Relaxed structures: Sb2STe2

One point defect at a time was put into Sb2STe2: Sb vacancy (site 5 of 6); Te vacancy (site 2 of 6). The perfect cell has 45 atoms. Its lattice was held, and the atoms relaxed.

A neutral Sb vacancy (site 5 of 6) in Sb2STe2 (P3m1), 45-atom cell, spin-polarized, relaxed in PBE+D3(BJ) (VASP):
{"group": "P31m", "cell": {"a": 7.168, "c": 28.765}, "sites": [["S", "3c", 0, 0.3335, 0.5363], ["S", "3c", 0, 0.335, 0.3281], ["S", "3c", 0, 0.6256, 0.2256], ["Sb", "1a", 0, 0, 0.0857], ["Sb", "2b", "1/3", "2/3", 0.0867], ["Sb", "2b", "1/3", "2/3", 0.2717], ["Sb", "3c", 0, 0.3321, 0.9434], ["Sb", "3c", 0, 0.3328, 0.7229], ["Sb", "3c", 0, 0.6665, 0.5811], ["Sb", "3c", 0, 0.6693, 0.3821], ["Te", "1a", 0, 0, 0.4449], ["Te", "1a", 0, 0, 0.6514], ["Te", "1a", 0, 0, 0.8805], ["Te", "2b", "1/3", "2/3", 0.4434], ["Te", "2b", "1/3", "2/3", 0.6514], ["Te", "2b", "1/3", "2/3", 0.8809], ["Te", "3c", 0, 0.3282, 0.1475], ["Te", "3c", 0, 0.6652, 0.0129], ["Te", "3c", 0, 0.6664, 0.7853]]}

A neutral Te vacancy (site 2 of 6) in Sb2STe2 (P3m1), 45-atom cell, relaxed in PBE+D3(BJ) (VASP):
44
Lattice="0 -7.1678 0 -6.2075 -3.5839 0 0 0 -28.7648" pbc="T T T"
Te -4.131 -7.161 -28.53
Te -2.089 -3.577 -28.53
Sb -0.006 -4.799 -26.594
Sb -4.131 -4.8 -26.538
Sb -2.089 -1.216 -26.538
Te -4.094 -9.512 -24.78
Te -2.126 -5.929 -24.78
Te -0.006 -2.536 -24.791
S -0.006 -0.159 -22.284
S -4.03 -7.095 -22.223
S -2.19 -3.511 -22.223
Sb -2.07 -8.356 -20.927
Sb -4.15 -4.772 -20.927
Sb -0.006 -4.752 -20.852
S -4.264 -9.48 -19.284
S -1.956 -5.896 -19.284
S -0.006 -2.536 -19.298
Sb -4.13 -7.16 -17.576
Sb -0.006 -7.162 -17.57
Sb -2.09 -3.576 -17.576
Te -0.006 -4.766 -15.856
Te -2.077 -8.36 -15.798
Te -4.143 -4.776 -15.798
S -4.172 -9.554 -13.272
S -2.048 -5.97 -13.272
S -0.006 -2.372 -13.272
Sb -4.148 -7.16 -11.976
Sb -0.006 -7.153 -11.953
Sb -2.072 -3.577 -11.976
Te -2.095 -8.365 -9.98
Te -4.125 -4.781 -9.98
Te -0.006 -4.748 -9.987
Sb -4.173 -9.567 -7.904
Sb -2.047 -5.983 -7.904
Sb -0.006 -2.343 -7.906
Te -4.144 -7.159 -6.156
Te -2.076 -3.575 -6.156
Te -0.006 -7.16 -6.042
Te -2.152 -8.401 -3.454
Te -4.068 -4.817 -3.454
Te -0.006 -4.686 -3.464
Sb -4.425 -9.712 -1.672
Sb -1.795 -6.128 -1.672
Sb -0.006 -2.075 -1.671
